Tetragonal PbMgS2 from first principles

PbMgS2 was built from PbZnTe2 (I-42d; itself made from CdZnTe2 by substitution) by replacing Te by S, then replacing Zn by Mg.

Method
The geometry is from r2SCAN (VASP, 450 eV cutoff) under symmetry constraints. Values from the hybrid HSE06 (VASP) and PBEsol (VASP) follow a separate relaxation.

Computing times, on virtual CPUs of a shared Intel Xeon server
Method | k-points | One run
r2SCAN (VASP) | 5×5×5 | not given
r2SCAN (GPAW) | 5×5×5 | 5.2 min on 4 CPUs
PBEsol (VASP) | 5×5×5 | not given
MN15-L (VASP) | 5×5×5 | not given
SCAN (GPAW) | 5×5×5 | 6.3 min on 2 CPUs
HSE06 (VASP) | 3×3×3 | not given
r2SCANh (VASP) | 3×3×3 | not given
One run is the wall time to compute the 8-atom cell from scratch, at fixed geometry with those k-points, plus any analysis of its bands, orbitals and charges, which differs between methods. Semilocal runs correct the energies, forces and stresses of HSE06 (VASP) for a coarse k-mesh, and a single run's time leaves them out.

The cell's proportions changed by 58% as it relaxed. A machine-learned potential finds that this structure, once disturbed, distorts and gains at least 40 meV per atom. Spin-orbit coupling is left out of the properties listed below, though the crystal holds Pb. The formation energy's elemental references include the S8 molecule. The HSE06 k-mesh is coarse, which can put its gap about 0.05 eV off.

Structure
The crystal is tetragonal (I-42d). Its primitive cell in extended XYZ format, in Å:
8
Lattice="-3.15 3.15 5.6882 3.15 -3.15 5.6882 3.15 3.15 -5.6882" pbc="T T T"
Mg 0 3.15 2.844
Mg 0 0 0
S 1.575 1.923 4.266
S 1.575 1.228 -1.422
S 1.228 4.725 1.422
S 1.923 -1.575 7.11
Pb 3.15 0 2.844
Pb 0 0 5.688

Stability
At 0 K, the machine-learned potential PET-MAD-S 1.6 finds it unstable against strain.

Properties
Property | r2SCAN | HSE06 | PBEsol
Band gap (eV) | 1.40 | 1.82 | 1.07
Formation energy (eV/atom) | −1.015 | −0.908 | −0.824
Volume per atom (Å³) | 28.22 | 28.40 | 27.92
Harmonic-mean electron mass (m_e) | 0.505 | 0.485 | 0.484
Harmonic-mean hole mass (m_e) | 0.77 | 0.73 | 0.76

In r2SCAN the gap is indirect; the valence edge is mainly S p and Pb s. Local-orbital PBEsol in the program GPAW disagrees on the harmonic-mean electron mass, giving 0.851 m_e.